Relaxed structures: KHSeO3

Films of KHSeO3 were cut with (001) or (110) faces. Each has the bulk's composition, and bare surfaces. The in-plane lattice was held at the bulk's, and all atoms relaxed.

KHSeO3 (P-1), relaxed in r2SCAN+D4 (our DFT code):
{"group": "P-1", "cell": {"a": 4.952, "b": 5.693, "c": 6.635, "alpha": 109.68, "beta": 107.05, "gamma": 91.25}, "sites": [["H", "2i", 0.2379, 0.898, 0.4508], ["K", "2i", 0.1422, 0.3611, 0.2762], ["O", "2i", 0.2196, 0.8467, 0.1782], ["O", "2i", 0.2624, 0.8863, 0.6021], ["O", "2i", 0.344, 0.3969, 0.7199], ["Se", "2i", 0.4439, 0.1763, 0.8276]]}

KHSeO3 (P-1), relaxed in LDA (CP2K):
{"group": "P-1", "cell": {"a": 4.894, "b": 5.57, "c": 6.38, "alpha": 110.19, "beta": 106.7, "gamma": 91.79}, "sites": [["H", "2i", 0.2317, 0.8894, 0.425], ["K", "2i", 0.1432, 0.3617, 0.2795], ["O", "2i", 0.2121, 0.8504, 0.1829], ["O", "2i", 0.2544, 0.8825, 0.594], ["O", "2i", 0.3482, 0.4127, 0.7315], ["Se", "2i", 0.443, 0.1756, 0.8327]]}

The (001) surface of KHSeO3 (P-1), 11.7 Å film, relaxed in HSE06 (our DFT code):
24
Lattice="5.1517 0.0137 0 -0.1641 5.7644 0 0 0 22.6785" pbc="T T F"
Se 2.633 1.534 6.36
O 4.285 1.342 6.513
O 2.323 3.032 6.987
K 4.888 4.39 7.037
O 2.065 0.409 7.628
H 4.744 1.676 8.045
H 2.299 0.747 8.533
O 4.967 2.04 8.956
O 4.662 5.182 9.621
K 2.08 3.769 9.703
Se 4.499 0.913 10.248
O 2.829 1.03 10.185
Se 4.637 3.764 12.43
O 1.155 3.633 12.494
K 1.905 0.894 12.975
O 4.31 5.259 13.057
O 4.169 2.637 13.723
H 1.685 3.916 14.146
H 4.392 3.001 14.633
O 1.919 4.254 15.051
K 4.248 0.287 15.642
O 1.661 1.631 15.692
O 4.851 3.334 16.166
Se 1.352 3.129 16.318

The (001) surface of KHSeO3 (P-1), 11.7 Å film, relaxed in PBEsol (our DFT code):
24
Lattice="5.0794 0 0 -0.1773 5.6873 0 0 0 22.6785" pbc="T T F"
Se 2.604 1.463 6.483
O 4.29 1.292 6.63
O 2.29 2.995 7.07
K 4.82 4.302 7.148
O 2.058 0.344 7.787
H 4.685 1.635 8.06
H 2.3 0.714 8.719
O 4.911 2.03 9.002
K 2.056 3.715 9.734
O 4.601 5.067 9.711
O 2.745 1.013 10.233
Se 4.445 0.904 10.319
O 1.171 3.577 12.446
Se 4.55 3.686 12.359
K 1.86 0.875 12.945
O 4.217 5.21 12.967
O 4.084 2.56 13.676
H 1.616 3.876 13.959
H 4.31 2.955 14.618
O 1.858 4.246 14.892
K 4.176 0.288 15.531
O 1.626 1.595 15.609
O 4.705 3.297 16.049
Se 1.312 3.127 16.195

The (001) surface of KHSeO3 (P-1), 11.7 Å film, relaxed in r2SCAN (our DFT code):
24
Lattice="5.0109 0.0126 0 -0.1608 5.7171 0 0 0 22.6785" pbc="T T F"
Se 2.569 1.473 6.391
O 4.236 1.314 6.524
O 2.241 2.975 7.02
K 4.748 4.321 7.076
O 2.044 0.328 7.693
H 4.662 1.663 8.078
H 2.235 0.718 8.591
O 4.847 2.067 8.982
K 2.052 3.749 9.707
O 4.573 5.138 9.652
O 2.725 1.026 10.249
Se 4.405 0.918 10.298
O 1.149 3.598 12.43
Se 4.48 3.719 12.381
K 1.823 0.875 12.971
O 4.151 5.215 13.026
O 4.039 2.57 13.696
H 1.639 3.906 14.088
H 4.223 2.974 14.601
O 1.83 4.296 14.985
K 4.137 0.315 15.603
O 1.633 1.649 15.658
O 4.649 3.323 16.155
Se 1.306 3.151 16.287

The (001) surface of KHSeO3 (P-1), 11.7 Å film, relaxed in r2SCAN+D4 (our DFT code):
24
Lattice="4.9622 0.0168 0 -0.1545 5.6873 0 0 0 22.6785" pbc="T T F"
Se 2.541 1.468 6.418
O 4.21 1.318 6.546
O 2.211 2.971 7.041
K 4.701 4.309 7.097
O 2.03 0.327 7.725
H 4.622 1.666 8.096
H 2.215 0.722 8.624
O 4.801 2.072 9.002
K 2.043 3.738 9.715
O 4.543 5.115 9.673
Se 4.367 0.923 10.318
O 2.686 1.027 10.267
O 1.154 3.576 12.411
Se 4.436 3.697 12.36
K 1.798 0.865 12.964
O 4.105 5.192 13.006
O 4.002 2.548 13.676
H 1.625 3.882 14.055
H 4.18 2.954 14.583
O 1.81 4.276 14.953
K 4.102 0.311 15.582
O 1.629 1.633 15.638
O 4.593 3.302 16.133
Se 1.3 3.135 16.261

The (001) surface of KHSeO3 (P-1), 11.7 Å film, relaxed in LDA (CP2K):
24
Lattice="4.8915 -0.0005 0 -0.1712 5.5688 0 0 0 22.6785" pbc="T T F"
Se 2.537 1.39 6.615
O 4.249 1.245 6.763
O 2.221 2.942 7.167
K 4.673 4.19 7.279
O 2.033 0.289 7.939
H 4.578 1.584 8.084
H 2.248 0.686 8.908
O 4.773 2.008 9.064
K 2.025 3.638 9.763
O 4.491 4.926 9.804
O 2.607 0.996 10.287
Se 4.329 0.899 10.394
Se 4.333 3.594 12.285
O 1.163 3.498 12.392
K 1.746 0.856 12.916
O 4 5.136 12.874
O 3.89 2.485 13.615
H 1.522 3.808 13.77
H 4.084 2.91 14.595
O 1.737 4.205 14.739
K 3.989 0.304 15.4
O 1.55 1.552 15.512
O 4.413 3.248 15.916
Se 1.233 3.104 16.063

The (110) surface of KHSeO3 (P-1), 10.0 Å film, relaxed in HSE06 (our DFT code):
36
Lattice="7.8317 0.0518 0 -0.3151 6.7769 0 0 0 22.464" pbc="T T F"
H 1.454 3.913 6.545
O 1.394 5.483 6.493
O 1.51 2.904 6.635
O 3.995 5.335 7.107
Se 2.617 6.207 7.346
K 6.703 5.811 7.772
K 4.374 2.875 7.984
Se 0.759 2.33 8.11
O 7.173 3.233 8.252
O 2.107 5.729 9.01
H 2.054 4.741 9.056
O 1.776 2.99 9.277
O 5.032 0.694 9.756
H 4.591 5.681 10.025
O 4.767 4.713 10.139
O 7.553 0.221 10.354
Se 6.283 1.204 10.736
K 2.463 0.809 11.13
K 0.2 4.457 11.334
Se 4.212 4.114 11.728
O 2.942 5.097 12.11
O 5.728 0.604 12.325
H 5.588 6.414 12.439
O 5.463 4.624 12.708
O 0.887 2.276 13.187
H 0.609 0.525 13.408
O 0.24 6.314 13.454
O 3.321 2.085 14.212
Se 1.904 2.936 14.354
K 6.121 2.443 14.48
K 3.477 6.284 14.692
Se -0.269 5.836 15.118
O 6.185 6.759 15.357
O 1.152 2.362 15.829
H 1.209 1.353 15.919
O 0.954 6.56 15.971

The (110) surface of KHSeO3 (P-1), 10.0 Å film, relaxed in PBEsol (our DFT code):
36
Lattice="7.7446 -0.0001 0 -0.3564 6.5801 0 0 0 22.464" pbc="T T F"
H 1.35 3.818 6.627
O 1.253 5.281 6.56
O 1.429 2.764 6.706
O 3.887 5.154 7.169
Se 2.484 6.002 7.457
K 6.547 5.561 7.884
K 4.273 2.713 8.018
Se 0.739 2.161 8.213
O 7.049 3.012 8.441
O 1.965 5.469 9.121
H 1.978 4.443 9.154
O 1.815 2.837 9.363
O 4.917 0.602 9.765
H 4.514 5.556 10.012
O 4.701 4.552 10.106
O 7.488 0.232 10.342
Se 6.175 1.177 10.754
K 2.445 0.756 11.192
K 0.154 4.339 11.272
Se 4.168 3.917 11.71
O 2.855 4.863 12.122
O 5.642 0.542 12.358
H 5.473 6.118 12.452
O 5.426 4.492 12.699
O 0.784 2.257 13.101
H 0.621 0.651 13.31
O 0.277 6.206 13.343
O 3.294 2.082 14.023
Se 1.859 2.933 14.251
K 6.07 2.381 14.446
K 3.439 6.113 14.58
Se -0.242 5.672 15.007
O 6.1 6.52 15.295
H 1.249 1.277 15.837
O 1.169 2.33 15.758
O 0.99 6.394 15.904

The (110) surface of KHSeO3 (P-1), 10.0 Å film, relaxed in r2SCAN (our DFT code):
36
Lattice="7.6995 -0.0173 0 -0.369 6.6803 0 0 0 22.464" pbc="T T F"
H 1.405 3.868 6.639
O 1.287 5.436 6.581
O 1.506 2.858 6.721
O 3.895 5.268 7.194
Se 2.517 6.145 7.453
K 6.539 5.699 7.91
K 4.301 2.786 7.988
Se 0.777 2.257 8.217
O 7.077 3.129 8.422
O 1.998 5.626 9.13
H 2.037 4.634 9.164
O 1.843 2.881 9.373
O 4.939 0.687 9.737
H 4.464 5.562 10.021
O 4.723 4.61 10.122
O 7.457 0.233 10.402
Se 6.161 1.202 10.766
K 2.448 0.778 11.228
K 0.124 4.387 11.236
Se 4.111 3.946 11.698
O 2.815 4.915 12.062
O 5.549 0.538 12.342
H 5.438 6.266 12.443
O 5.332 4.461 12.727
O 0.729 2.284 13.091
H 0.535 0.531 13.3
O 0.205 6.219 13.334
O 3.195 2.019 14.042
Se 1.795 2.909 14.247
K 5.971 2.362 14.476
K 3.364 6.129 14.554
Se -0.314 5.7 15.011
O 6.007 6.56 15.27
O 1.066 2.308 15.743
H 1.167 1.297 15.825
O 0.916 6.41 15.883

The (110) surface of KHSeO3 (P-1), 10.0 Å film, relaxed in r2SCAN+D4 (our DFT code):
36
Lattice="7.6372 -0.0276 0 -0.375 6.6165 0 0 0 22.464" pbc="T T F"
O 1.257 5.384 6.594
O 1.491 2.815 6.742
H 1.382 3.827 6.656
O 3.863 5.217 7.207
Se 2.484 6.091 7.473
K 6.476 5.634 7.931
K 4.271 2.739 7.98
Se 0.774 2.211 8.24
O 7.011 3.069 8.453
O 1.964 5.564 9.143
H 2.018 4.57 9.18
O 1.843 2.84 9.39
O 4.891 0.672 9.745
H 4.428 5.511 10.02
O 4.682 4.555 10.116
O 7.407 0.236 10.411
Se 6.107 1.198 10.776
K 2.434 0.765 11.24
K 0.111 4.347 11.224
Se 4.074 3.887 11.688
O 2.775 4.849 12.053
O 5.499 0.53 12.348
H 5.379 6.191 12.444
O 5.291 4.413 12.719
O 0.701 2.272 13.074
H 0.527 0.542 13.284
O 0.205 6.165 13.321
O 3.17 2.015 14.011
Se 1.77 2.901 14.224
K 5.911 2.346 14.485
K 3.331 6.067 14.533
Se -0.315 5.638 14.991
O 5.944 6.484 15.257
O 1.053 2.298 15.722
H 1.162 1.285 15.808
O 0.912 6.345 15.87

The (110) surface of KHSeO3 (P-1), 10.0 Å film, relaxed in LDA (CP2K):
36
Lattice="7.5261 -0.0547 0 -0.3923 6.3721 0 0 0 22.464" pbc="T T F"
O 1.17 5.134 6.646
H 1.289 3.789 6.721
O 1.406 2.696 6.824
O 3.815 5.015 7.275
Se 2.402 5.85 7.579
K 4.18 2.592 8.047
K 6.36 5.361 8.031
Se 0.753 2.064 8.323
O 6.839 2.859 8.615
O 1.852 5.278 9.214
H 1.937 4.23 9.269
O 1.862 2.744 9.468
O 4.762 0.541 9.776
H 4.364 5.428 9.995
O 4.57 4.395 10.09
O 7.345 0.234 10.379
Se 6.002 1.148 10.803
K 2.403 0.713 11.248
K 0.086 4.2 11.216
Se 4.014 3.71 11.661
O 2.671 4.624 12.085
O 5.446 0.463 12.374
H 5.259 5.802 12.469
O 5.254 4.317 12.688
O 0.628 2.169 12.996
H 0.553 0.683 13.195
O 0.245 6.007 13.25
O 3.176 2 13.849
Se 1.737 2.849 14.141
K 5.836 2.266 14.417
K 3.264 5.869 14.434
Se -0.305 5.435 14.885
O 5.808 6.216 15.189
O 1.084 2.217 15.64
H 1.2 1.124 15.743
O 0.928 6.151 15.818
